Relaxed structures: Ni2CuAl

In Ni2CuAl, every Al atom was replaced by Ga, In or Sn. Each began in the structure of Ni2CuAl, and the atoms and the lattice relaxed within its symmetry.

Ni2CuAl (I-4m2), relaxed in LDA (GPAW):
{"group": "I-4m2", "cell": {"a": 3.521, "c": 7.034}, "sites": [["Al", "2c", 0, 0.5, 0.25], ["Cu", "2b", 0, 0, 0.5], ["Ni", "2a", 0, 0, 0], ["Ni", "2d", 0, 0.5, 0.75]]}

Ni2CuAl (I-4m2), relaxed in BEEF-vdW (VASP):
{"group": "I-4m2", "cell": {"a": 3.625, "c": 7.225}, "sites": [["Al", "2c", 0, 0.5, 0.25], ["Cu", "2b", 0, 0, 0.5], ["Ni", "2a", 0, 0, 0], ["Ni", "2d", 0, 0.5, 0.75]]}

Ni2CuAl (I-4m2), relaxed in r2SCAN+rVV10 (our DFT code):
{"group": "I-4m2", "cell": {"a": 3.558, "c": 7.079}, "sites": [["Al", "2c", 0, 0.5, 0.25], ["Cu", "2b", 0, 0, 0.5], ["Ni", "2a", 0, 0, 0], ["Ni", "2d", 0, 0.5, 0.75]]}

Ni2CuAl (I-4m2), relaxed in BLYP (SIESTA):
{"group": "I-4m2", "cell": {"a": 3.662, "c": 7.313}, "sites": [["Al", "2c", 0, 0.5, 0.25], ["Cu", "2b", 0, 0, 0.5], ["Ni", "2a", 0, 0, 0], ["Ni", "2d", 0, 0.5, 0.75]]}

Ni2CuGa (I-4m2), relaxed in PBEsol (our DFT code):
{"group": "I-4m2", "cell": {"a": 3.571, "c": 7.075}, "sites": [["Cu", "2b", 0, 0, 0.5], ["Ga", "2c", 0, 0.5, 0.25], ["Ni", "2a", 0, 0, 0], ["Ni", "2d", 0, 0.5, 0.75]]}

Ni2CuGa (I-4m2), relaxed in LDA (GPAW):
{"group": "I-4m2", "cell": {"a": 3.537, "c": 7.013}, "sites": [["Cu", "2b", 0, 0, 0.5], ["Ga", "2c", 0, 0.5, 0.25], ["Ni", "2a", 0, 0, 0], ["Ni", "2d", 0, 0.5, 0.75]]}

Ni2CuGa (I-4m2), relaxed in BEEF-vdW (VASP):
{"group": "I-4m2", "cell": {"a": 3.65, "c": 7.22}, "sites": [["Cu", "2b", 0, 0, 0.5], ["Ga", "2c", 0, 0.5, 0.25], ["Ni", "2a", 0, 0, 0], ["Ni", "2d", 0, 0.5, 0.75]]}

Ni2CuIn (I-4m2), relaxed in LDA (GPAW):
{"group": "I-4m2", "cell": {"a": 3.692, "c": 7.23}, "sites": [["Cu", "2b", 0, 0, 0.5], ["In", "2c", 0, 0.5, 0.25], ["Ni", "2a", 0, 0, 0], ["Ni", "2d", 0, 0.5, 0.75]]}

Ni2CuIn (I-4m2), relaxed in BEEF-vdW (VASP):
{"group": "I-4m2", "cell": {"a": 3.827, "c": 7.505}, "sites": [["Cu", "2b", 0, 0, 0.5], ["In", "2c", 0, 0.5, 0.25], ["Ni", "2a", 0, 0, 0], ["Ni", "2d", 0, 0.5, 0.75]]}

Ni2CuSn (I-4m2), relaxed in PBEsol (our DFT code):
{"group": "I-4m2", "cell": {"a": 3.705, "c": 7.472}, "sites": [["Cu", "2b", 0, 0, 0.5], ["Ni", "2a", 0, 0, 0], ["Ni", "2d", 0, 0.5, 0.75], ["Sn", "2c", 0, 0.5, 0.25]]}

Ni2CuSn (I-4m2), relaxed in LDA (GPAW):
{"group": "I-4m2", "cell": {"a": 3.663, "c": 7.38}, "sites": [["Cu", "2b", 0, 0, 0.5], ["Ni", "2a", 0, 0, 0], ["Ni", "2d", 0, 0.5, 0.75], ["Sn", "2c", 0, 0.5, 0.25]]}

Ni2CuSn (I-4m2), relaxed in BEEF-vdW (VASP):
{"group": "I-4m2", "cell": {"a": 3.787, "c": 7.634}, "sites": [["Cu", "2b", 0, 0, 0.5], ["Ni", "2a", 0, 0, 0], ["Ni", "2d", 0, 0.5, 0.75], ["Sn", "2c", 0, 0.5, 0.25]]}

Ni2CuSn (I-4m2), relaxed in r2SCAN+rVV10 (our DFT code):
{"group": "I-4m2", "cell": {"a": 3.71, "c": 7.451}, "sites": [["Cu", "2b", 0, 0, 0.5], ["Ni", "2a", 0, 0, 0], ["Ni", "2d", 0, 0.5, 0.75], ["Sn", "2c", 0, 0.5, 0.25]]}

Ni2CuSn (I-4m2), relaxed in BLYP (SIESTA):
{"group": "I-4m2", "cell": {"a": 3.854, "c": 7.756}, "sites": [["Cu", "2b", 0, 0, 0.5], ["Ni", "2a", 0, 0, 0], ["Ni", "2d", 0, 0.5, 0.75], ["Sn", "2c", 0, 0.5, 0.25]]}

Ni2CuGa (I-4m2), held on the lattice of Ni2CuAl, spin-polarized, relaxed in r2SCAN (our DFT code):
{"group": "I-4m2", "cell": {"a": 3.569, "c": 7.097}, "sites": [["Cu", "2b", 0, 0, 0.5], ["Ga", "2c", 0, 0.5, 0.25], ["Ni", "2a", 0, 0, 0], ["Ni", "2d", 0, 0.5, 0.75]]}

Ni2CuGa (I-4m2), held on the lattice of Ni2CuAl, spin-polarized, relaxed in PBEsol (our DFT code):
{"group": "I-4m2", "cell": {"a": 3.557, "c": 7.105}, "sites": [["Cu", "2b", 0, 0, 0.5], ["Ga", "2c", 0, 0.5, 0.25], ["Ni", "2a", 0, 0, 0], ["Ni", "2d", 0, 0.5, 0.75]]}

Ni2CuGa (I-4m2), held on the lattice of Ni2CuAl, spin-polarized, relaxed in LDA (GPAW):
{"group": "I-4m2", "cell": {"a": 3.521, "c": 7.034}, "sites": [["Cu", "2b", 0, 0, 0.5], ["Ga", "2c", 0, 0.5, 0.25], ["Ni", "2a", 0, 0, 0], ["Ni", "2d", 0, 0.5, 0.75]]}

Ni2CuGa (I-4m2), held on the lattice of Ni2CuAl, spin-polarized, relaxed in BEEF-vdW (VASP):
{"group": "I-4m2", "cell": {"a": 3.625, "c": 7.225}, "sites": [["Cu", "2b", 0, 0, 0.5], ["Ga", "2c", 0, 0.5, 0.25], ["Ni", "2a", 0, 0, 0], ["Ni", "2d", 0, 0.5, 0.75]]}
